Relaxed structures from a DFT study of interstitial Al in La2O3 (P-3m1)

They can include metastable forms and reference structures, such as a clean host or a free molecule. Learned potentials proposed many of the starting structures, and made any amorphous part.

A periodic cell (AlLa24O36, charge +2, net moment 1 μB), relaxed in DD-RSH-CAM:
61
Lattice="7.8705 0 -6.1266 -3.9353 6.8161 -6.1266 3.9353 6.8161 6.1266" pbc="T T T"
O 2.059 5.525 -8.446
O 4.027 9.03 -8.206
O 6.192 5.397 -7.867
La 5.958 7.762 -7.699
La 1.954 7.862 -7.598
La 3.841 4.495 -7.45
O 1.91 3.5 -6.167
O 1.961 10.13 -6.193
O 7.773 0.163 -6.116
O 3.896 6.666 -6.14
O 0.111 6.84 -6.135
O 6.125 10.384 -5.97
O 5.875 3.214 -5.875
La -1.988 5.873 -5.376
La -0.024 8.985 -4.657
La 5.775 12.496 -4.698
La 4.033 2.244 -4.582
La 3.893 9.026 -4.603
La 7.854 9.08 -4.618
La 7.839 2.139 -4.473
La 1.869 5.609 -4.489
La 5.817 5.639 -4.537
O -0.307 4.619 -4.277
O 7.941 4.544 -4.134
O -1.981 7.695 -3.952
O 5.871 7.905 -3.969
O 3.859 11.306 -3.963
O 3.89 4.532 -3.892
O 1.976 7.88 -3.941
O 5.908 1.056 -3.828
O 8.783 11.153 -3.71
Al -1.42 4.223 -3.005
O -0.428 2.916 -2.31
O -0.104 9.004 -2.262
O 3.922 2.22 -2.189
O 5.923 5.622 -2.164
O 3.959 9.024 -2.186
O 9.766 5.66 -2.111
O 7.817 9.054 -2.071
O 1.899 5.558 -2.041
O 2.008 12.58 -1.957
La 1.825 1.3 -1.735
La 5.905 7.907 -1.551
La -0.026 11.251 -1.615
La 3.994 11.276 -1.598
La 3.967 4.449 -1.489
La 7.853 4.49 -1.529
La 1.909 7.956 -1.538
La 9.861 7.973 -1.497
La 0.278 4.639 -0.665
O 1.864 10.101 -0.268
O 2.019 3.128 -0.058
O 0.101 6.964 0.037
O 7.924 6.711 0.135
O 3.952 6.838 0.092
La 3.929 8.994 1.316
La 5.865 5.718 1.577
La 2.147 5.843 1.715
O 3.978 4.436 2.136
O 5.906 8.06 2.085
O 1.933 8.062 2.183
